Computed properties of BeHgZnTe3 (Cm)

This crystal was built from CdHgZnTe3 (Cm; itself made from ZnTe by substitution) by replacing Cd by Be.

Method
r2SCAN: meta-GGA DFT (VASP), gave the structure
HSE06@PBE: hybrid DFT (GPAW), at the r2SCAN geometry
PBEsol: plane-wave DFT (VASP), relaxed for itself

Computing times, on virtual CPUs of a shared server
Method | k-points | One run
r2SCAN (VASP) | 6×6×4 | not given
PBEsol (VASP) | 6×6×4 | not given
HSE06@PBE (GPAW) | 3×3×3 | 1.9 min on 2 CPUs
One run is the wall time to compute the 6-atom cell from scratch, at fixed geometry with those k-points, plus any analysis of its bands, orbitals and charges, which differs between methods.

Spin-orbit coupling is left out of the properties listed below, though the crystal holds Hg and Te.

Structure
The crystal is monoclinic (Cm). Its primitive cell in JSON:
{"lattice_angstrom": [[7.1505, -2.145, -0.0386], [7.1505, 2.145, -0.0386], [-2.63, 0.0, 5.5731]], "species": ["Zn", "Be", "Te", "Te", "Te", "Hg"], "fractional": [[0.672, 0.672, 0.1707], [0.3315, 0.3315, 0.8328], [0.493, 0.493, 0.2005], [0.1832, 0.1832, 0.9325], [0.824, 0.824, 0.6111], [0.9964, 0.9964, 0.5023]]}

Properties
Property | Method and value
Band gap (eV) | r2SCAN gives 1.35, HSE06@PBE gives 1.71, PBEsol gives 0.95
Formation energy (eV/atom) | r2SCAN gives −0.387, PBEsol gives −0.275
Volume per atom (Å³) | r2SCAN gives 28.42, PBEsol gives 27.71
Harmonic-mean electron mass (m_e) | r2SCAN gives 0.116, PBEsol gives 0.089
Harmonic-mean hole mass (m_e) | r2SCAN gives 0.24, PBEsol gives 0.19

In r2SCAN the gap is direct; the valence edge is mainly Te p; the conduction edge is mainly Te s and Hg s.

Stability
At 0 K, the machine-learned potential MACE-MPA-0+D3(BJ) finds no imaginary vibration in a supercell of 48 atoms.